Relaxed structures: NaAlO2

A uniaxial stress strained NaAlO2 along [1-100]. Positive strain is tensile. Indices refer to the conventional cell of the ordered crystal (R-3m). The atoms and the rest of the lattice relaxed, so that the only stress is the imposed one.

NaAlO2 (R-3m), relaxed in PBE+D3 (CP2K):
{"group": "R-3m", "cell": {"a": 2.869, "c": 15.933}, "sites": [["Al", "3b", 0, 0, 0.5], ["Na", "3a", 0, 0, 0], ["O", "6c", 0, 0, 0.23]]}

NaAlO2 (R-3m), -1% uniaxial strain along [1-100], relaxed in PBE (VASP):
{"group": "C2/m", "cell": {"a": 4.973, "b": 2.908, "c": 5.616, "beta": 107.17}, "sites": [["Al", "2d", 0, 0.5, 0.5], ["Na", "2a", 0, 0, 0], ["O", "4i", 0.2304, 0, 0.6888]]}

NaAlO2 (R-3m), -1% uniaxial strain along [1-100], relaxed in PBEsol (our DFT code):
{"group": "C2/m", "cell": {"a": 4.927, "b": 2.881, "c": 5.556, "beta": 107.23}, "sites": [["Al", "2d", 0, 0.5, 0.5], ["Na", "2a", 0, 0, 0], ["O", "4i", 0.2307, 0, 0.6899]]}

NaAlO2 (R-3m), -1% uniaxial strain along [1-100], relaxed in PBE+D3 (CP2K):
{"group": "C2/m", "cell": {"a": 4.919, "b": 2.876, "c": 5.565, "beta": 107.19}, "sites": [["Al", "2d", 0, 0.5, 0.5], ["Na", "2a", 0, 0, 0], ["O", "4i", 0.2309, 0, 0.6902]]}

NaAlO2 (R-3m), -0.5% uniaxial strain along [1-100], relaxed in PBE (VASP):
{"group": "C2/m", "cell": {"a": 4.998, "b": 2.904, "c": 5.616, "beta": 107.26}, "sites": [["Al", "2d", 0, 0.5, 0.5], ["Na", "2a", 0, 0, 0], ["O", "4i", 0.23, 0, 0.6887]]}

NaAlO2 (R-3m), -0.5% uniaxial strain along [1-100], relaxed in PBEsol (our DFT code):
{"group": "C2/m", "cell": {"a": 4.952, "b": 2.877, "c": 5.555, "beta": 107.3}, "sites": [["Al", "2d", 0, 0.5, 0.5], ["Na", "2a", 0, 0, 0], ["O", "4i", 0.2303, 0, 0.6898]]}

NaAlO2 (R-3m), -0.5% uniaxial strain along [1-100], relaxed in PBE+D3 (CP2K):
{"group": "C2/m", "cell": {"a": 4.944, "b": 2.873, "c": 5.564, "beta": 107.25}, "sites": [["Al", "2d", 0, 0.5, 0.5], ["Na", "2a", 0, 0, 0], ["O", "4i", 0.2305, 0, 0.6901]]}

NaAlO2 (R-3m), +0.5% uniaxial strain along [1-100], relaxed in PBE (VASP):
{"group": "C2/m", "cell": {"a": 5.048, "b": 2.896, "c": 5.615, "beta": 107.45}, "sites": [["Al", "2d", 0, 0.5, 0.5], ["Na", "2a", 0, 0, 0], ["O", "4i", 0.2291, 0, 0.6885]]}

NaAlO2 (R-3m), +0.5% uniaxial strain along [1-100], relaxed in PBEsol (our DFT code):
{"group": "C2/m", "cell": {"a": 5.002, "b": 2.87, "c": 5.553, "beta": 107.47}, "sites": [["Al", "2d", 0, 0.5, 0.5], ["Na", "2a", 0, 0, 0], ["O", "4i", 0.2295, 0, 0.6896]]}

NaAlO2 (R-3m), +0.5% uniaxial strain along [1-100], relaxed in PBE+D3 (CP2K):
{"group": "C2/m", "cell": {"a": 4.994, "b": 2.865, "c": 5.563, "beta": 107.4}, "sites": [["Al", "2d", 0, 0.5, 0.5], ["Na", "2a", 0, 0, 0], ["O", "4i", 0.2296, 0, 0.69]]}

NaAlO2 (R-3m), +1% uniaxial strain along [1-100], relaxed in PBE (VASP):
{"group": "C2/m", "cell": {"a": 5.073, "b": 2.892, "c": 5.616, "beta": 107.55}, "sites": [["Al", "2d", 0, 0.5, 0.5], ["Na", "2a", 0, 0, 0], ["O", "4i", 0.2286, 0, 0.6885]]}

NaAlO2 (R-3m), +1% uniaxial strain along [1-100], relaxed in PBEsol (our DFT code):
{"group": "C2/m", "cell": {"a": 5.027, "b": 2.866, "c": 5.553, "beta": 107.57}, "sites": [["Al", "2d", 0, 0.5, 0.5], ["Na", "2a", 0, 0, 0], ["O", "4i", 0.2291, 0, 0.6896]]}

NaAlO2 (R-3m), +1% uniaxial strain along [1-100], relaxed in r2SCAN (our DFT code):
{"group": "C2/m", "cell": {"a": 5.013, "b": 2.858, "c": 5.533, "beta": 107.58}, "sites": [["Al", "2d", 0, 0.5, 0.5], ["Na", "2a", 0, 0, 0], ["O", "4i", 0.229, 0, 0.6893]]}

NaAlO2 (R-3m), +1% uniaxial strain along [1-100], relaxed in PBE+D3 (CP2K):
{"group": "C2/m", "cell": {"a": 5.019, "b": 2.862, "c": 5.563, "beta": 107.49}, "sites": [["Al", "2d", 0, 0.5, 0.5], ["Na", "2a", 0, 0, 0], ["O", "4i", 0.2291, 0, 0.6899]]}

NaAlO2 (R-3m), +1% uniaxial strain along [1-100], other dimensions held, relaxed in PBE (VASP):
{"group": "C2/m", "cell": {"a": 5.073, "b": 2.9, "c": 5.62, "beta": 107.51}, "sites": [["Al", "2d", 0, 0.5, 0.5], ["Na", "2a", 0, 0, 0], ["O", "4i", 0.2287, 0, 0.6882]]}

NaAlO2 (R-3m), +1% uniaxial strain along [1-100], other dimensions held, relaxed in PBEsol (our DFT code):
{"group": "C2/m", "cell": {"a": 5.027, "b": 2.873, "c": 5.559, "beta": 107.54}, "sites": [["Al", "2d", 0, 0.5, 0.5], ["Na", "2a", 0, 0, 0], ["O", "4i", 0.2292, 0, 0.6893]]}

NaAlO2 (R-3m), +1% uniaxial strain along [1-100], other dimensions held, relaxed in PBE+D3 (CP2K):
{"group": "C2/m", "cell": {"a": 5.019, "b": 2.869, "c": 5.568, "beta": 107.49}, "sites": [["Al", "2d", 0, 0.5, 0.5], ["Na", "2a", 0, 0, 0], ["O", "4i", 0.2292, 0, 0.6897]]}
